Relaxed structures: Cu3AlTe4

In Cu3AlTe4, one Al atom in 4 was replaced by Co, Ga or Sn. All runs used one cell of 32 atoms, in which the atoms and the lattice relaxed.

Cu3AlTe4 (P-43m), relaxed in r2SCAN:
{"group": "P-43m", "cell": {"a": 5.829}, "sites": [["Al", "1b", 0.5, 0.5, 0.5], ["Cu", "3c", 0, 0.5, 0.5], ["Te", "4e", 0.2344, 0.2344, 0.7656]]}

Cu3AlTe4 (P-43m), relaxed in PBEsol:
{"group": "P-43m", "cell": {"a": 5.699}, "sites": [["Al", "1b", 0.5, 0.5, 0.5], ["Cu", "3c", 0, 0.5, 0.5], ["Te", "4e", 0.2255, 0.2255, 0.7745]]}

Cu3AlTe4 (P-43m), relaxed in r2SCAN+rVV10:
{"group": "P-43m", "cell": {"a": 5.769}, "sites": [["Al", "1b", 0.5, 0.5, 0.5], ["Cu", "3c", 0, 0.5, 0.5], ["Te", "4e", 0.2309, 0.2309, 0.7691]]}

Cu3AlTe4 (P-43m), relaxed in HSE06:
{"group": "P-43m", "cell": {"a": 5.837}, "sites": [["Al", "1b", 0.5, 0.5, 0.5], ["Cu", "3c", 0, 0.5, 0.5], ["Te", "4e", 0.2339, 0.2339, 0.7661]]}

Co substituting for Al in Cu3AlTe4 (P-43m), 1 in 4, relaxed in r2SCAN:
{"group": "I-43m", "cell": {"a": 11.643}, "sites": [["Al", "6b", 0, 0, 0.5], ["Co", "2a", 0, 0, 0], ["Cu", "12d", 0, 0.25, 0.5], ["Cu", "12e", 0, 0, 0.2566], ["Te", "8c", 0.1222, 0.1222, 0.1222], ["Te", "24g", 0.1327, 0.3654, 0.3654]]}

Co substituting for Al in Cu3AlTe4 (P-43m), 1 in 4, relaxed in PBEsol:
{"group": "I-43m", "cell": {"a": 11.397}, "sites": [["Al", "6b", 0, 0, 0.5], ["Co", "2a", 0, 0, 0], ["Cu", "12d", 0, 0.25, 0.5], ["Cu", "12e", 0, 0, 0.2581], ["Te", "8c", 0.1252, 0.1252, 0.1252], ["Te", "24g", 0.1365, 0.3611, 0.3611]]}

Co substituting for Al in Cu3AlTe4 (P-43m), 1 in 4, relaxed in r2SCAN+rVV10:
{"group": "I-43m", "cell": {"a": 11.52}, "sites": [["Al", "6b", 0, 0, 0.5], ["Co", "2a", 0, 0, 0], ["Cu", "12d", 0, 0.25, 0.5], ["Cu", "12e", 0, 0, 0.2574], ["Te", "8c", 0.1237, 0.1237, 0.1237], ["Te", "24g", 0.1344, 0.3635, 0.3635]]}

Co substituting for Al in Cu3AlTe4 (P-43m), 1 in 4, relaxed in HSE06:
{"group": "I-43m", "cell": {"a": 11.698}, "sites": [["Al", "6b", 0, 0, 0.5], ["Co", "2a", 0, 0, 0], ["Cu", "12d", 0, 0.25, 0.5], ["Cu", "12e", 0, 0, 0.2596], ["Te", "8c", 0.1196, 0.1196, 0.1196], ["Te", "24g", 0.132, 0.3654, 0.3654]]}

Ga substituting for Al in Cu3AlTe4 (P-43m), 1 in 4, relaxed in r2SCAN:
{"group": "I-43m", "cell": {"a": 11.656}, "sites": [["Al", "6b", 0, 0, 0.5], ["Cu", "12d", 0, 0.25, 0.5], ["Cu", "12e", 0, 0, 0.2532], ["Ga", "2a", 0, 0, 0], ["Te", "8c", 0.1327, 0.1327, 0.1327], ["Te", "24g", 0.1326, 0.3666, 0.3666]]}

Ga substituting for Al in Cu3AlTe4 (P-43m), 1 in 4, relaxed in PBEsol:
{"group": "I-43m", "cell": {"a": 11.389}, "sites": [["Al", "6b", 0, 0, 0.5], ["Cu", "12d", 0, 0.25, 0.5], ["Cu", "12e", 0, 0, 0.2518], ["Ga", "2a", 0, 0, 0], ["Te", "8c", 0.1378, 0.1378, 0.1378], ["Te", "24g", 0.1374, 0.3622, 0.3622]]}

Ga substituting for Al in Cu3AlTe4 (P-43m), 1 in 4, relaxed in r2SCAN+rVV10:
{"group": "I-43m", "cell": {"a": 11.531}, "sites": [["Al", "6b", 0, 0, 0.5], ["Cu", "12d", 0, 0.25, 0.5], ["Cu", "12e", 0, 0, 0.2526], ["Ga", "2a", 0, 0, 0], ["Te", "8c", 0.1347, 0.1347, 0.1347], ["Te", "24g", 0.1346, 0.3648, 0.3648]]}

Ga substituting for Al in Cu3AlTe4 (P-43m), 1 in 4, relaxed in HSE06:
{"group": "I-43m", "cell": {"a": 11.669}, "sites": [["Al", "6b", 0, 0, 0.5], ["Cu", "12d", 0, 0.25, 0.5], ["Cu", "12e", 0, 0, 0.2521], ["Ga", "2a", 0, 0, 0], ["Te", "8c", 0.1334, 0.1334, 0.1334], ["Te", "24g", 0.133, 0.3665, 0.3665]]}

Sn substituting for Al in Cu3AlTe4 (P-43m), 1 in 4, relaxed in r2SCAN:
{"group": "I-43m", "cell": {"a": 11.703}, "sites": [["Al", "6b", 0, 0, 0.5], ["Cu", "12d", 0, 0.25, 0.5], ["Cu", "12e", 0, 0, 0.2526], ["Sn", "2a", 0, 0, 0], ["Te", "8c", 0.1383, 0.1383, 0.1383], ["Te", "24g", 0.1318, 0.3674, 0.3674]]}

Sn substituting for Al in Cu3AlTe4 (P-43m), 1 in 4, relaxed in PBEsol:
{"group": "I-43m", "cell": {"a": 11.426}, "sites": [["Al", "6b", 0, 0, 0.5], ["Cu", "12d", 0, 0.25, 0.5], ["Cu", "12e", 0, 0, 0.2504], ["Sn", "2a", 0, 0, 0], ["Te", "8c", 0.1441, 0.1441, 0.1441], ["Te", "24g", 0.1369, 0.363, 0.363]]}

Sn substituting for Al in Cu3AlTe4 (P-43m), 1 in 4, relaxed in r2SCAN+rVV10:
{"group": "I-43m", "cell": {"a": 11.575}, "sites": [["Al", "6b", 0, 0, 0.5], ["Cu", "12d", 0, 0.25, 0.5], ["Cu", "12e", 0, 0, 0.2509], ["Sn", "2a", 0, 0, 0], ["Te", "8c", 0.1407, 0.1407, 0.1407], ["Te", "24g", 0.134, 0.3658, 0.3658]]}

Sn substituting for Al in Cu3AlTe4 (P-43m), 1 in 4, relaxed in HSE06:
{"group": "I-43m", "cell": {"a": 11.737}, "sites": [["Al", "6b", 0, 0, 0.5], ["Cu", "12d", 0, 0.25, 0.5], ["Cu", "12e", 0, 0, 0.2536], ["Sn", "2a", 0, 0, 0], ["Te", "8c", 0.1375, 0.1375, 0.1375], ["Te", "24g", 0.1315, 0.3674, 0.3674]]}
